Relaxed structures: GeO2

Films of GeO2 with (100) faces were cut to different thicknesses. Each has the bulk's composition, and bare surfaces. The in-plane lattice was held at the bulk's, and all atoms relaxed.

The (100) surface of GeO2 (P42/mnm), 6.6 Å film, relaxed in PBEsol (GPAW):
9
Lattice="4.435 0 0 0 2.8933 0 0 0 19.1466" pbc="T T F"
O 1.592 0 6.381
Ge 2.144 1.447 7.362
O 3.247 0 8.106
O 0.945 1.447 8.781
Ge 0 0 9.573
O 3.49 1.447 10.365
O 1.188 0 11.04
Ge 2.291 1.447 11.785
O 2.843 0 12.765

The (100) surface of GeO2 (P42/mnm), 8.9 Å film, relaxed in PBEsol (GPAW):
12
Lattice="4.435 0 0 0 2.8933 0 0 0 21.3618" pbc="T T F"
O 1.536 0 6.369
Ge 2.08 1.447 7.353
O 3.173 0 8.11
O 0.874 1.447 8.764
Ge 4.369 0 9.567
O 3.491 1.447 10.402
O 1.273 0 10.96
Ge 2.152 1.447 11.795
O 3.092 0 12.597
O 0.956 1.447 13.251
Ge 4.297 0 14.008
O 3.753 1.447 14.993

The (100) surface of GeO2 (P42/mnm), 11.1 Å film, relaxed in PBEsol (GPAW):
15
Lattice="4.435 0 0 0 2.8933 0 0 0 23.577" pbc="T T F"
O 1.601 0 6.362
Ge 2.141 1.447 7.349
O 3.231 0 8.111
O 0.932 1.447 8.756
Ge 4.432 0 9.563
O 3.558 1.447 10.404
O 1.339 0 10.947
Ge 2.217 1.447 11.789
O 3.096 0 12.63
O 0.877 1.447 13.173
Ge 0.003 0 14.014
O 3.503 1.447 14.821
O 1.204 0 15.466
Ge 2.294 1.447 16.228
O 2.834 0 17.215

The (100) surface of GeO2 (P42/mnm), 13.3 Å film, relaxed in PBEsol (GPAW):
18
Lattice="4.435 0 0 0 2.8933 0 0 0 25.7922" pbc="T T F"
O 1.558 0 6.359
Ge 2.1 1.447 7.345
O 3.191 0 8.105
O 0.892 1.447 8.753
Ge 4.39 0 9.558
O 3.514 1.447 10.397
O 1.296 0 10.944
Ge 2.176 1.447 11.784
O 3.057 0 12.624
O 0.839 1.447 13.168
Ge 4.393 0 14.008
O 3.514 1.447 14.848
O 1.297 0 15.395
Ge 2.173 1.447 16.234
O 3.11 0 17.04
O 0.974 1.447 17.688
Ge 4.317 0 18.448
O 3.776 1.447 19.434
